Relaxed structures: SrTiO3

A uniaxial stress strained SrTiO3 along [100]. Positive strain is tensile. The atoms and the rest of the lattice relaxed, so that the only stress is the imposed one.

SrTiO3 (Amm2), relaxed in r2SCAN (our DFT code):
{"group": "Amm2", "cell": {"a": 3.903, "b": 5.532, "c": 5.539}, "sites": [["O", "2a", 0, 0, 0.5097], ["O", "4e", 0.5, 0.2499, 0.2595], ["Sr", "2a", 0, 0, 0.9972], ["Ti", "2b", 0.5, 0, 0.4943]]}

SrTiO3 (Amm2), -0.8% uniaxial strain along [100], relaxed in PBEsol (our DFT code):
{"group": "Amm2", "cell": {"a": 3.856, "b": 5.521, "c": 5.53}, "sites": [["O", "2a", 0, 0, 0.5122], ["O", "4e", 0.5, 0.2499, 0.7596], ["Sr", "2a", 0, 0, 0.9954], ["Ti", "2b", 0.5, 0, 0.4932]]}

SrTiO3 (Amm2), -0.8% uniaxial strain along [100], relaxed in r2SCAN (our DFT code):
{"group": "Amm2", "cell": {"a": 3.872, "b": 5.545, "c": 5.555}, "sites": [["O", "2a", 0, 0, 0.5115], ["O", "4e", 0.5, 0.2494, 0.2599], ["Sr", "2a", 0, 0, 0.996], ["Ti", "2b", 0.5, 0, 0.4927]]}

SrTiO3 (Amm2), +0.8% uniaxial strain along [100], relaxed in PBEsol (our DFT code):
{"group": "Amm2", "cell": {"a": 3.919, "b": 5.497, "c": 5.5}, "sites": [["O", "2a", 0, 0, 0.508], ["O", "4e", 0.5, 0.2493, 0.7583], ["Sr", "2a", 0, 0, 0.9985], ["Ti", "2b", 0.5, 0, 0.497]]}

SrTiO3 (Amm2), +0.8% uniaxial strain along [100], relaxed in r2SCAN (our DFT code):
{"group": "Amm2", "cell": {"a": 3.934, "b": 5.52, "c": 5.524}, "sites": [["O", "2a", 0, 0, 0.5079], ["O", "4e", 0.5, 0.2499, 0.7585], ["Sr", "2a", 0, 0, 0.9988], ["Ti", "2b", 0.5, 0, 0.4964]]}

SrTiO3 (Amm2), +1.6% uniaxial strain along [100], relaxed in PBEsol (our DFT code) (doubtful):
{"group": "Amm2", "cell": {"a": 3.95, "b": 5.486, "c": 5.488}, "sites": [["O", "2a", 0, 0, 0.5068], ["O", "4e", 0.5, 0.2492, 0.7577], ["Sr", "2a", 0, 0, 0.9996], ["Ti", "2b", 0.5, 0, 0.4984]]}

SrTiO3 (Amm2), +1.6% uniaxial strain along [100], relaxed in r2SCAN (our DFT code):
{"group": "Amm2", "cell": {"a": 3.965, "b": 5.509, "c": 5.511}, "sites": [["O", "2a", 0, 0, 0.5067], ["O", "4e", 0.5, 0.2497, 0.7578], ["Sr", "2a", 0, 0, 0.9998], ["Ti", "2b", 0.5, 0, 0.498]]}

SrTiO3 (Amm2), +1.6% uniaxial strain along [100], other dimensions held, relaxed in PBEsol (VASP):
{"group": "Amm2", "cell": {"a": 3.955, "b": 5.515, "c": 5.521}, "sites": [["O", "2a", 0, 0, 0.5084], ["O", "4e", 0.5, 0.2492, 0.7593], ["Sr", "2a", 0, 0, 0.9973], ["Ti", "2b", 0.5, 0, 0.4958]]}

SrTiO3 (Amm2), +1.6% uniaxial strain along [100], other dimensions held, relaxed in r2SCAN (our DFT code):
{"group": "Amm2", "cell": {"a": 3.965, "b": 5.53, "c": 5.535}, "sites": [["O", "2a", 0, 0, 0.5088], ["O", "4e", 0.5, 0.2498, 0.7603], ["Sr", "2a", 0, 0, 0.9968], ["Ti", "2b", 0.5, 0, 0.4938]]}
